Trigonal Ba4Se3 from first principles

This crystal was modelled from Sr4Te3 (R-3m) by replacing Te by Se, then replacing Sr by Ba.

We optimised the atoms and lattice with plane-wave PBEsol, keeping the symmetry. For comparison we relaxed it with the hybrid HSE06, the machine-learned potential PET-OMat-S and r2SCAN.

Computing times, on virtual CPUs of a shared AMD EPYC server
Method | k-points | One run
PBEsol | 10×10×3 | 90 s on 1 CPU
r2SCAN | 10×10×3 | 79 s on 1 CPU
HSE06 | 10×10×3 | 74 s on 12 CPUs
PET-OMat-S | n/a | under 1 s on 1 CPU
One run is the wall time to compute the 7-atom cell from scratch, at fixed geometry with those k-points, plus any analysis of its bands, orbitals and charges, which differs between methods.

HSE06 tends to make a metal's bands too wide and its moments too large, so a GGA is often nearer to measurement. The density of states is a broadened average over interpolated bands, and can be 20% or more from the value at the Fermi level itself.

Property | Method and value
Formation energy (eV/atom) | PBEsol gives −1.737, HSE06 gives −1.926, PET-OMat-S gives −1.709, r2SCAN gives −2.006
Volume per atom (Å³) | PBEsol gives 39.99, HSE06 gives 41.85, PET-OMat-S gives 42.44, r2SCAN gives 42.10
Bulk modulus (GPa) | PBEsol gives 27, HSE06 gives 27, PET-OMat-S gives 24, r2SCAN gives 27
Density of states at E_F (states/eV per atom) | PBEsol gives 0.52, HSE06 gives 0.39, r2SCAN gives 0.47
Shear modulus (GPa) | PBEsol gives 10, HSE06 gives 12, PET-OMat-S gives 11, r2SCAN gives 11
Debye temperature from elasticity (K) | PBEsol gives 146, HSE06 gives 157, PET-OMat-S gives 148, r2SCAN gives 150

It has no band gap in PBEsol, and the states at the Fermi level are mainly Ba d. It has none in HSE06 either.

At 0 K, PBEsol finds no imaginary vibration at the zone centre.

{"space_group": "R-3m (No. 166, hexagonal axes)", "abc_angstrom": [4.598, 4.598, 45.872], "angles": [90, 90, 120], "sites": [["Ba", "6c", 0, 0, 0.1222], ["Ba", "6c", 0, 0, 0.3738], ["Se", "3a", 0, 0, 0], ["Se", "6c", 0, 0, 0.2498]]}